Relaxed structures: HfRh2Ni

In HfRh2Ni, every Ni atom was replaced by Fe, Co, Cu or Pt. Each began in the structure of HfRh2Ni, and the atoms and the lattice relaxed within its symmetry.

HfRh2Ni (P4/mmm), relaxed in LDA (VASP):
{"group": "P4/mmm", "cell": {"a": 3.844, "c": 3.706}, "sites": [["Hf", "1a", 0, 0, 0], ["Ni", "1c", 0.5, 0.5, 0], ["Rh", "2e", 0, 0.5, 0.5]]}

HfRh2Ni (P4/mmm), relaxed in HSE12 (our DFT code):
{"group": "P4/mmm", "cell": {"a": 3.9, "c": 3.72}, "sites": [["Hf", "1a", 0, 0, 0], ["Ni", "1c", 0.5, 0.5, 0], ["Rh", "2e", 0, 0.5, 0.5]]}

HfRh2Fe (P4/mmm), spin-polarized, not the ground state, unstable to distortion according to a learned potential, relaxed in PBEsol (our DFT code):
{"group": "P4/mmm", "cell": {"a": 4.026, "c": 3.606}, "sites": [["Fe", "1c", 0.5, 0.5, 0], ["Hf", "1a", 0, 0, 0], ["Rh", "2e", 0, 0.5, 0.5]]}

HfRh2Fe (P4/mmm), spin-polarized, not the ground state, unstable to distortion according to a learned potential, relaxed in LDA (VASP) (doubtful):
{"group": "P4/mmm", "cell": {"a": 3.881, "c": 3.689}, "sites": [["Fe", "1c", 0.5, 0.5, 0], ["Hf", "1a", 0, 0, 0], ["Rh", "2e", 0, 0.5, 0.5]]}

HfRh2Fe (P4/mmm), spin-polarized, not the ground state, unstable to distortion according to a learned potential, relaxed in HSE06 (our DFT code):
{"group": "P4/mmm", "cell": {"a": 4.194, "c": 3.458}, "sites": [["Fe", "1c", 0.5, 0.5, 0], ["Hf", "1a", 0, 0, 0], ["Rh", "2e", 0, 0.5, 0.5]]}

HfRh2Co (P4/mmm), spin-polarized, relaxed in PBEsol (our DFT code):
{"group": "P4/mmm", "cell": {"a": 3.859, "c": 3.762}, "sites": [["Co", "1c", 0.5, 0.5, 0], ["Hf", "1a", 0, 0, 0], ["Rh", "2e", 0, 0.5, 0.5]]}

HfRh2Co (P4/mmm), spin-polarized, relaxed in LDA (VASP) (doubtful: it relaxed to a cell whose proportions differ from the given one's by over 8%):
{"group": "P4/mmm", "cell": {"a": 3.816, "c": 3.737}, "sites": [["Co", "1c", 0.5, 0.5, 0], ["Hf", "1a", 0, 0, 0], ["Rh", "2e", 0, 0.5, 0.5]]}

HfRh2Co (P4/mmm), spin-polarized, relaxed in HSE06 (our DFT code):
{"group": "P4/mmm", "cell": {"a": 4.078, "c": 3.563}, "sites": [["Co", "1c", 0.5, 0.5, 0], ["Hf", "1a", 0, 0, 0], ["Rh", "2e", 0, 0.5, 0.5]]}

HfRh2Co (P4/mmm), spin-polarized, relaxed in HSE12 (our DFT code):
{"group": "P4/mmm", "cell": {"a": 4.083, "c": 3.551}, "sites": [["Co", "1c", 0.5, 0.5, 0], ["Hf", "1a", 0, 0, 0], ["Rh", "2e", 0, 0.5, 0.5]]}

HfRh2Cu (P4/mmm), relaxed in HSE12 (our DFT code):
{"group": "P4/mmm", "cell": {"a": 4.009, "c": 3.623}, "sites": [["Cu", "1c", 0.5, 0.5, 0], ["Hf", "1a", 0, 0, 0], ["Rh", "2e", 0, 0.5, 0.5]]}

HfRh2Pt (P4/mmm), relaxed in PBEsol (our DFT code):
{"group": "P4/mmm", "cell": {"a": 3.948, "c": 3.863}, "sites": [["Hf", "1a", 0, 0, 0], ["Pt", "1c", 0.5, 0.5, 0], ["Rh", "2e", 0, 0.5, 0.5]]}

HfRh2Pt (P4/mmm), relaxed in LDA (VASP):
{"group": "P4/mmm", "cell": {"a": 3.919, "c": 3.834}, "sites": [["Hf", "1a", 0, 0, 0], ["Pt", "1c", 0.5, 0.5, 0], ["Rh", "2e", 0, 0.5, 0.5]]}

HfRh2Pt (P4/mmm), relaxed in HSE06 (our DFT code):
{"group": "P4/mmm", "cell": {"a": 3.968, "c": 3.857}, "sites": [["Hf", "1a", 0, 0, 0], ["Pt", "1c", 0.5, 0.5, 0], ["Rh", "2e", 0, 0.5, 0.5]]}

HfRh2Pt (P4/mmm), relaxed in HSE12 (our DFT code):
{"group": "P4/mmm", "cell": {"a": 3.963, "c": 3.852}, "sites": [["Hf", "1a", 0, 0, 0], ["Pt", "1c", 0.5, 0.5, 0], ["Rh", "2e", 0, 0.5, 0.5]]}

HfRh2Pt (P4/mmm), held on the lattice of HfRh2Ni, relaxed in r2SCAN (our DFT code):
{"group": "P4/mmm", "cell": {"a": 3.907, "c": 3.742}, "sites": [["Hf", "1a", 0, 0, 0], ["Pt", "1c", 0.5, 0.5, 0], ["Rh", "2e", 0, 0.5, 0.5]]}

HfRh2Pt (P4/mmm), held on the lattice of HfRh2Ni, relaxed in PBEsol (our DFT code):
{"group": "P4/mmm", "cell": {"a": 3.878, "c": 3.742}, "sites": [["Hf", "1a", 0, 0, 0], ["Pt", "1c", 0.5, 0.5, 0], ["Rh", "2e", 0, 0.5, 0.5]]}

HfRh2Pt (P4/mmm), held on the lattice of HfRh2Ni, relaxed in LDA (VASP):
{"group": "P4/mmm", "cell": {"a": 3.844, "c": 3.706}, "sites": [["Hf", "1a", 0, 0, 0], ["Pt", "1c", 0.5, 0.5, 0], ["Rh", "2e", 0, 0.5, 0.5]]}

HfRh2Pt (P4/mmm), held on the lattice of HfRh2Ni, relaxed in HSE06 (our DFT code):
{"group": "P4/mmm", "cell": {"a": 3.906, "c": 3.726}, "sites": [["Hf", "1a", 0, 0, 0], ["Pt", "1c", 0.5, 0.5, 0], ["Rh", "2e", 0, 0.5, 0.5]]}

HfRh2Pt (P4/mmm), held on the lattice of HfRh2Ni, relaxed in HSE12 (our DFT code):
{"group": "P4/mmm", "cell": {"a": 3.9, "c": 3.72}, "sites": [["Hf", "1a", 0, 0, 0], ["Pt", "1c", 0.5, 0.5, 0], ["Rh", "2e", 0, 0.5, 0.5]]}
